Relaxed structures: Ge3SiC

A uniaxial stress strained Ge3SiC along [0001]. Positive strain is tensile. The atoms and the rest of the lattice relaxed, so that the only stress is the imposed one.

Ge3SiC (R3m), -1% uniaxial strain along [0001], relaxed in PBEsol (VASP):
{"group": "R3m", "cell": {"a": 3.68, "c": 45.163}, "sites": [["C", "3a", 0, 0, 0.7992], ["C", "3a", 0, 0, 0.9507], ["Ge", "3a", 0, 0, 0.1452], ["Ge", "3a", 0, 0, 0.3498], ["Ge", "3a", 0, 0, 0.5509], ["Ge", "3a", 0, 0, 0.6047], ["Ge", "3a", 0, 0, 0.7552], ["Ge", "3a", 0, 0, 0.9944], ["Si", "3a", 0, 0, 0.198], ["Si", "3a", 0, 0, 0.4017]]}

Ge3SiC (R3m), -2% uniaxial strain along [0001], relaxed in PBEsol (VASP):
{"group": "R3m", "cell": {"a": 3.688, "c": 44.707}, "sites": [["C", "3a", 0, 0, 0.0495], ["C", "3a", 0, 0, 0.2006], ["Ge", "3a", 0, 0, 0.0055], ["Ge", "3a", 0, 0, 0.2449], ["Ge", "3a", 0, 0, 0.3953], ["Ge", "3a", 0, 0, 0.4492], ["Ge", "3a", 0, 0, 0.6504], ["Ge", "3a", 0, 0, 0.8548], ["Si", "3a", 0, 0, 0.5982], ["Si", "3a", 0, 0, 0.8018]]}

Ge3SiC (R3m), -3% uniaxial strain along [0001], relaxed in PBEsol (VASP):
{"group": "R3m", "cell": {"a": 3.697, "c": 44.251}, "sites": [["C", "3a", 0, 0, 0.7996], ["C", "3a", 0, 0, 0.9504], ["Ge", "3a", 0, 0, 0.1452], ["Ge", "3a", 0, 0, 0.3495], ["Ge", "3a", 0, 0, 0.5506], ["Ge", "3a", 0, 0, 0.6048], ["Ge", "3a", 0, 0, 0.7551], ["Ge", "3a", 0, 0, 0.9946], ["Si", "3a", 0, 0, 0.1984], ["Si", "3a", 0, 0, 0.4019]]}

Ge3SiC (R3m), -3% uniaxial strain along [0001], other dimensions held, relaxed in PBEsol (VASP):
{"group": "R3m", "cell": {"a": 3.673, "c": 44.251}, "sites": [["C", "3a", 0, 0, 0.7996], ["C", "3a", 0, 0, 0.9503], ["Ge", "3a", 0, 0, 0.1452], ["Ge", "3a", 0, 0, 0.3496], ["Ge", "3a", 0, 0, 0.5508], ["Ge", "3a", 0, 0, 0.6047], ["Ge", "3a", 0, 0, 0.7551], ["Ge", "3a", 0, 0, 0.9946], ["Si", "3a", 0, 0, 0.1982], ["Si", "3a", 0, 0, 0.4018]]}
